Relaxed structures: LaYO3

One point defect at a time was put into LaYO3: O vacancy (site 3 of 9); O vacancy (site 8 of 9). The perfect cell has 45 atoms. Its lattice was held, and the atoms relaxed.

A neutral O vacancy (site 3 of 9) in LaYO3 (P3m1), 45-atom cell, relaxed in PBEsol (Quantum ESPRESSO):
{"group": "P31m", "cell": {"a": 6.554, "c": 17.695}, "sites": [["La", "3c", 0, 0.3295, 0.7559], ["La", "3c", 0, 0.6658, 0.5824], ["La", "3c", 0, 0.6688, 0.2509], ["O", "1a", 0, 0, 0.3324], ["O", "1a", 0, 0, 0.6681], ["O", "2b", "1/3", "2/3", 0.0002], ["O", "2b", "1/3", "2/3", 0.3335], ["O", "2b", "1/3", "2/3", 0.666], ["O", "3c", 0, 0.3237, 0.8926], ["O", "3c", 0, 0.3332, 0.5405], ["O", "3c", 0, 0.3371, 0.2089], ["O", "3c", 0, 0.6605, 0.7949], ["O", "3c", 0, 0.6671, 0.4429], ["O", "3c", 0, 0.6733, 0.1102], ["Y", "3c", 0, 0.3343, 0.4143], ["Y", "3c", 0, 0.3406, 0.0823], ["Y", "3c", 0, 0.6563, 0.924]]}

A neutral O vacancy (site 8 of 9) in LaYO3 (P3m1), 45-atom cell, relaxed in PBEsol (Quantum ESPRESSO):
{"group": "P31m", "cell": {"a": 6.554, "c": 17.695}, "sites": [["La", "1a", 0, 0, 0.7527], ["La", "2b", "1/3", "2/3", 0.7593], ["La", "3c", 0, 0.3328, 0.2493], ["La", "3c", 0, 0.3331, 0.5836], ["O", "1a", 0, 0, 0.205], ["O", "1a", 0, 0, 0.5393], ["O", "2b", "1/3", "2/3", 0.2066], ["O", "2b", "1/3", "2/3", 0.5405], ["O", "2b", "1/3", "2/3", 0.8975], ["O", "3c", 0, 0.3271, 0.8001], ["O", "3c", 0, 0.3338, 0.4419], ["O", "3c", 0, 0.3416, 0.1071], ["O", "3c", 0, 0.652, 0.6699], ["O", "3c", 0, 0.6671, 0.3307], ["O", "3c", 0, 0.6969, 0.9977], ["Y", "1a", 0, 0, 0.0776], ["Y", "1a", 0, 0, 0.414], ["Y", "2b", "1/3", "2/3", 0.081], ["Y", "2b", "1/3", "2/3", 0.4143], ["Y", "3c", 0, 0.332, 0.9262]]}
